Relaxed structures: Bi2S3

Biaxial strain was applied to a sheet of Bi2S3 in its plane. Positive strain is tensile. Only the atoms relaxed in the strained cells.

A sheet of Bi2S3, -2% biaxial strain in its plane, relaxed in r2SCAN (VASP):
5
Lattice="3.9474 0 0 -1.9737 3.4185 0 0 0 19.713" pbc="T T F"
S 1.974 1.14 6.479
Bi 0 2.279 7.952
S 0 0 9.857
Bi 1.974 1.14 11.761
S 0 2.279 13.234

A sheet of Bi2S3, -2% biaxial strain in its plane, relaxed in PBEsol (VASP):
5
Lattice="3.9074 0 0 -1.9537 3.3839 0 0 0 19.713" pbc="T T F"
S 1.954 1.128 6.483
Bi 0 2.256 7.972
S 0 0 9.857
Bi 1.954 1.128 11.741
S 0 2.256 13.23

A sheet of Bi2S3, -2% biaxial strain in its plane, relaxed in LDA (GPAW):
5
Lattice="3.8714 0 0 -1.9357 3.3527 0 0 0 19.713" pbc="T T F"
S 1.936 1.118 6.499
Bi 0 2.235 7.984
S 0 0 9.857
Bi 1.936 1.118 11.729
S 0 2.235 13.214

A sheet of Bi2S3, -1% biaxial strain in its plane, relaxed in r2SCAN (VASP):
5
Lattice="3.9876 0 0 -1.9938 3.4534 0 0 0 19.713" pbc="T T F"
S 1.994 1.151 6.516
Bi 0 2.302 7.967
S 0 0 9.857
Bi 1.994 1.151 11.746
S 0 2.302 13.197

A sheet of Bi2S3, -1% biaxial strain in its plane, relaxed in PBEsol (VASP):
5
Lattice="3.9472 0 0 -1.9736 3.4184 0 0 0 19.713" pbc="T T F"
S 1.974 1.139 6.521
Bi 0 2.279 7.987
S 0 0 9.857
Bi 1.974 1.139 11.726
S 0 2.279 13.192

A sheet of Bi2S3, -1% biaxial strain in its plane, relaxed in LDA (GPAW):
5
Lattice="3.9109 0 0 -1.9555 3.387 0 0 0 19.713" pbc="T T F"
S 1.955 1.129 6.537
Bi 0 2.258 8
S 0 0 9.857
Bi 1.955 1.129 11.713
S 0 2.258 13.176

A sheet of Bi2S3, +1% biaxial strain in its plane, relaxed in r2SCAN (VASP):
5
Lattice="4.0682 0 0 -2.0341 3.5232 0 0 0 19.713" pbc="T T F"
S 2.034 1.174 6.591
Bi 0 2.349 7.997
S 0 0 9.857
Bi 2.034 1.174 11.716
S 0 2.349 13.122

A sheet of Bi2S3, +1% biaxial strain in its plane, relaxed in PBEsol (VASP):
5
Lattice="4.027 0 0 -2.0135 3.4875 0 0 0 19.713" pbc="T T F"
S 2.013 1.162 6.597
Bi 0 2.325 8.019
S 0 0 9.857
Bi 2.013 1.162 11.694
S 0 2.325 13.116

A sheet of Bi2S3, +1% biaxial strain in its plane, relaxed in LDA (GPAW):
5
Lattice="3.9899 0 0 -1.995 3.4554 0 0 0 19.713" pbc="T T F"
S 1.995 1.152 6.614
Bi 0 2.304 8.033
S 0 0 9.857
Bi 1.995 1.152 11.68
S 0 2.304 13.099

A sheet of Bi2S3, +2% biaxial strain in its plane, relaxed in r2SCAN (VASP):
5
Lattice="4.1085 0 0 -2.0542 3.558 0 0 0 19.713" pbc="T T F"
S 2.054 1.186 6.629
Bi 0 2.372 8.012
S 0 0 9.857
Bi 2.054 1.186 11.701
S 0 2.372 13.084

A sheet of Bi2S3, +2% biaxial strain in its plane, relaxed in PBEsol (VASP):
5
Lattice="4.0668 0 0 -2.0334 3.522 0 0 0 19.713" pbc="T T F"
S 2.033 1.174 6.636
Bi 0 2.348 8.036
S 0 0 9.857
Bi 2.033 1.174 11.677
S 0 2.348 13.077

A sheet of Bi2S3, +2% biaxial strain in its plane, relaxed in LDA (GPAW):
5
Lattice="4.0294 0 0 -2.0147 3.4896 0 0 0 19.713" pbc="T T F"
S 2.015 1.163 6.653
Bi 0 2.326 8.049
S 0 0 9.857
Bi 2.015 1.163 11.664
S 0 2.326 13.06
